Relaxed structures: CoNi2Si6

In CoNi2Si6, every Ni atom was replaced by Ru, Pd, Ir or Pt. Each began in the structure of CoNi2Si6, and the atoms and the lattice relaxed within its symmetry.

CoNi2Si6 (P-3m1), relaxed in r2SCAN (VASP):
{"group": "P-3m1", "cell": {"a": 3.779, "c": 9.241}, "sites": [["Co", "1a", 0, 0, 0], ["Ni", "2d", "1/3", "2/3", 0.3343], ["Si", "2c", 0, 0, 0.2449], ["Si", "2d", "1/3", "2/3", 0.0784], ["Si", "2d", "1/3", "2/3", 0.5849]]}

CoRu2Si6 (P-3m1), unstable to distortion according to a learned potential, relaxed in PBEsol (VASP):
{"group": "P-3m1", "cell": {"a": 3.738, "c": 10.407}, "sites": [["Co", "1a", 0, 0, 0], ["Ru", "2d", "1/3", "2/3", 0.3282], ["Si", "2c", 0, 0, 0.2166], ["Si", "2d", "1/3", "2/3", 0.0821], ["Si", "2d", "1/3", "2/3", 0.5661]]}

CoPd2Si6 (P-3m1), relaxed in PBE (CP2K):
{"group": "P-3m1", "cell": {"a": 3.921, "c": 10.188}, "sites": [["Co", "1a", 0, 0, 0], ["Pd", "2d", "1/3", "2/3", 0.3271], ["Si", "2c", 0, 0, 0.2235], ["Si", "2d", "1/3", "2/3", 0.0722], ["Si", "2d", "1/3", "2/3", 0.5751]]}

CoIr2Si6 (P-3m1), relaxed in PBEsol (VASP):
{"group": "P-3m1", "cell": {"a": 3.893, "c": 9.824}, "sites": [["Co", "1a", 0, 0, 0], ["Ir", "2d", "1/3", "2/3", 0.3265], ["Si", "2c", 0, 0, 0.2297], ["Si", "2d", "1/3", "2/3", 0.0725], ["Si", "2d", "1/3", "2/3", 0.5784]]}

CoIr2Si6 (P-3m1), relaxed in PBE (CP2K):
{"group": "P-3m1", "cell": {"a": 3.932, "c": 9.876}, "sites": [["Co", "1a", 0, 0, 0], ["Ir", "2d", "1/3", "2/3", 0.3265], ["Si", "2c", 0, 0, 0.2311], ["Si", "2d", "1/3", "2/3", 0.0721], ["Si", "2d", "1/3", "2/3", 0.5788]]}

CoPt2Si6 (P-3m1), relaxed in PBEsol (VASP) (doubtful):
{"group": "P-3m1", "cell": {"a": 3.939, "c": 9.859}, "sites": [["Co", "1a", 0, 0, 0], ["Pt", "2d", "1/3", "2/3", 0.3287], ["Si", "2c", 0, 0, 0.2284], ["Si", "2d", "1/3", "2/3", 0.0689], ["Si", "2d", "1/3", "2/3", 0.5821]]}

CoPt2Si6 (P-3m1), relaxed in r2SCAN (VASP):
{"group": "P-3m1", "cell": {"a": 3.916, "c": 9.981}, "sites": [["Co", "1a", 0, 0, 0], ["Pt", "2d", "1/3", "2/3", 0.3287], ["Si", "2c", 0, 0, 0.2256], ["Si", "2d", "1/3", "2/3", 0.0704], ["Si", "2d", "1/3", "2/3", 0.5794]]}

CoPt2Si6 (P-3m1), relaxed in PBE (CP2K):
{"group": "P-3m1", "cell": {"a": 3.969, "c": 9.98}, "sites": [["Co", "1a", 0, 0, 0], ["Pt", "2d", "1/3", "2/3", 0.329], ["Si", "2c", 0, 0, 0.228], ["Si", "2d", "1/3", "2/3", 0.0694], ["Si", "2d", "1/3", "2/3", 0.5818]]}

CoIr2Si6 (P-3m1), held on the lattice of CoNi2Si6, relaxed in PBEsol (VASP):
{"group": "P-3m1", "cell": {"a": 3.783, "c": 9.24}, "sites": [["Co", "1a", 0, 0, 0], ["Ir", "2d", "1/3", "2/3", 0.3258], ["Si", "2c", 0, 0, 0.2335], ["Si", "2d", "1/3", "2/3", 0.0672], ["Si", "2d", "1/3", "2/3", 0.5817]]}

CoIr2Si6 (P-3m1), held on the lattice of CoNi2Si6, relaxed in PBE (CP2K):
{"group": "P-3m1", "cell": {"a": 3.823, "c": 9.341}, "sites": [["Co", "1a", 0, 0, 0], ["Ir", "2d", "1/3", "2/3", 0.3254], ["Si", "2c", 0, 0, 0.2338], ["Si", "2d", "1/3", "2/3", 0.0672], ["Si", "2d", "1/3", "2/3", 0.5814]]}
